Relaxed structures: Ag5Al3

In Ag5Al3, one Al atom in 12 (site 1 of 3) was replaced by Si or Ga. All runs used one cell of 32 atoms, in which the atoms and the lattice relaxed.

Ag5Al3 (R3m), relaxed in r2SCAN+rVV10:
{"group": "R3m", "cell": {"a": 2.908, "c": 53.919}, "sites": [["Ag", "3a", 0, 0, 0.1208], ["Ag", "3a", 0, 0, 0.2457], ["Ag", "3a", 0, 0, 0.4981], ["Ag", "3a", 0, 0, 0.6227], ["Ag", "3a", 0, 0, 0.9996], ["Al", "3a", 0, 0, 0.3731], ["Al", "3a", 0, 0, 0.7473], ["Al", "3a", 0, 0, 0.872]]}

Si substituting for Al (site 1 of 3) in Ag5Al3 (R3m), 1 in 12, relaxed in r2SCAN:
{"group": "R3m", "cell": {"a": 5.84, "c": 54.001}, "sites": [["Ag", "3a", 0, 0, 0.0022], ["Ag", "3a", 0, 0, 0.2545], ["Ag", "3a", 0, 0, 0.3794], ["Ag", "3a", 0, 0, 0.5], ["Ag", "3a", 0, 0, 0.877], ["Ag", "9b", 0.0005, 0.5003, 0.8771], ["Ag", "9b", 0.1667, 0.3334, 0.713], ["Ag", "9b", 0.1668, 0.3335, 0.5876], ["Ag", "9b", 0.1669, 0.3338, 0.8332], ["Ag", "9b", 0.1669, 0.3338, 0.3353], ["Al", "3a", 0, 0, 0.628], ["Al", "3a", 0, 0, 0.7531], ["Al", "9b", 0.0002, 0.5001, 0.7531], ["Al", "9b", 0.0005, 0.5002, 0.6282], ["Al", "9b", 0.0009, 0.5004, 0.1268], ["Si", "3a", 0, 0, 0.1251]]}

Si substituting for Al (site 1 of 3) in Ag5Al3 (R3m), 1 in 12, relaxed in PBEsol:
{"group": "R3m", "cell": {"a": 5.815, "c": 53.336}, "sites": [["Ag", "3a", 0, 0, 0.0003], ["Ag", "3a", 0, 0, 0.3771], ["Ag", "3a", 0, 0, 0.502], ["Ag", "3a", 0, 0, 0.7544], ["Ag", "3a", 0, 0, 0.8793], ["Ag", "9b", 0.0005, 0.5003, 0.3772], ["Ag", "9b", 0.1667, 0.3333, 0.2128], ["Ag", "9b", 0.1668, 0.3336, 0.0876], ["Ag", "9b", 0.1669, 0.3337, 0.8352], ["Ag", "9b", 0.1671, 0.3342, 0.3334], ["Al", "3a", 0, 0, 0.1279], ["Al", "3a", 0, 0, 0.2528], ["Al", "9b", 0.0002, 0.5001, 0.2528], ["Al", "9b", 0.0004, 0.5002, 0.1281], ["Al", "9b", 0.0012, 0.5006, 0.6272], ["Si", "3a", 0, 0, 0.6258]]}

Si substituting for Al (site 1 of 3) in Ag5Al3 (R3m), 1 in 12, relaxed in r2SCAN+rVV10:
{"group": "R3m", "cell": {"a": 5.808, "c": 53.842}, "sites": [["Ag", "3a", 0, 0, 0.0022], ["Ag", "3a", 0, 0, 0.2543], ["Ag", "3a", 0, 0, 0.3793], ["Ag", "3a", 0, 0, 0.5002], ["Ag", "3a", 0, 0, 0.8771], ["Ag", "9b", 0.0005, 0.5002, 0.8771], ["Ag", "9b", 0.1667, 0.3334, 0.7129], ["Ag", "9b", 0.1668, 0.3336, 0.5875], ["Ag", "9b", 0.1669, 0.3337, 0.3354], ["Ag", "9b", 0.1669, 0.3338, 0.8334], ["Al", "3a", 0, 0, 0.628], ["Al", "3a", 0, 0, 0.753], ["Al", "9b", 0.0001, 0.5, 0.753], ["Al", "9b", 0.0004, 0.5002, 0.6281], ["Al", "9b", 0.0009, 0.5005, 0.1269], ["Si", "3a", 0, 0, 0.1253]]}

Ga substituting for Al (site 1 of 3) in Ag5Al3 (R3m), 1 in 12, relaxed in r2SCAN:
{"group": "R3m", "cell": {"a": 5.848, "c": 54.104}, "sites": [["Ag", "3a", 0, 0, 0.1226], ["Ag", "3a", 0, 0, 0.5], ["Ag", "3a", 0, 0, 0.6209], ["Ag", "3a", 0, 0, 0.7456], ["Ag", "3a", 0, 0, 0.998], ["Ag", "9b", 0, 0.5, 0.1228], ["Ag", "9b", 0.0003, 0.5001, 0.9982], ["Ag", "9b", 0.1667, 0.3334, 0.0789], ["Ag", "9b", 0.1667, 0.3334, 0.954], ["Ag", "9b", 0.1672, 0.3344, 0.833], ["Al", "3a", 0, 0, 0.2471], ["Al", "3a", 0, 0, 0.3719], ["Al", "9b", 0.0024, 0.5012, 0.2473], ["Al", "9b", 0.1668, 0.3337, 0.2065], ["Al", "9b", 0.1669, 0.3338, 0.7052], ["Ga", "3a", 0, 0, 0.874]]}

Ga substituting for Al (site 1 of 3) in Ag5Al3 (R3m), 1 in 12, relaxed in PBEsol:
{"group": "R3m", "cell": {"a": 5.822, "c": 53.47}, "sites": [["Ag", "3a", 0, 0, 0.0018], ["Ag", "3a", 0, 0, 0.2544], ["Ag", "3a", 0, 0, 0.3789], ["Ag", "3a", 0, 0, 0.5004], ["Ag", "3a", 0, 0, 0.8775], ["Ag", "9b", 0, 0.5, 0.2544], ["Ag", "9b", 0.0001, 0.5, 0.3792], ["Ag", "9b", 0.0008, 0.5004, 0.5006], ["Ag", "9b", 0.1667, 0.3334, 0.2107], ["Ag", "9b", 0.1668, 0.3336, 0.335], ["Al", "3a", 0, 0, 0.628], ["Al", "3a", 0, 0, 0.7526], ["Al", "9b", 0.0002, 0.5001, 0.1273], ["Al", "9b", 0.0004, 0.5002, 0.628], ["Al", "9b", 0.1678, 0.3357, 0.0857], ["Ga", "3a", 0, 0, 0.1264]]}

Ga substituting for Al (site 1 of 3) in Ag5Al3 (R3m), 1 in 12, relaxed in r2SCAN+rVV10:
{"group": "R3m", "cell": {"a": 5.816, "c": 53.935}, "sites": [["Ag", "3a", 0, 0, 0.121], ["Ag", "3a", 0, 0, 0.2457], ["Ag", "3a", 0, 0, 0.498], ["Ag", "3a", 0, 0, 0.6226], ["Ag", "3a", 0, 0, 0.9997], ["Ag", "9b", 0, 0.5, 0.6227], ["Ag", "9b", 0.0002, 0.5001, 0.4981], ["Ag", "9b", 0.1667, 0.3334, 0.5791], ["Ag", "9b", 0.1667, 0.3334, 0.4541], ["Ag", "9b", 0.1672, 0.3343, 0.3328], ["Al", "3a", 0, 0, 0.7472], ["Al", "3a", 0, 0, 0.872], ["Al", "9b", 0.002, 0.501, 0.7474], ["Al", "9b", 0.1668, 0.3335, 0.7063], ["Al", "9b", 0.1669, 0.3338, 0.2053], ["Ga", "3a", 0, 0, 0.3738]]}
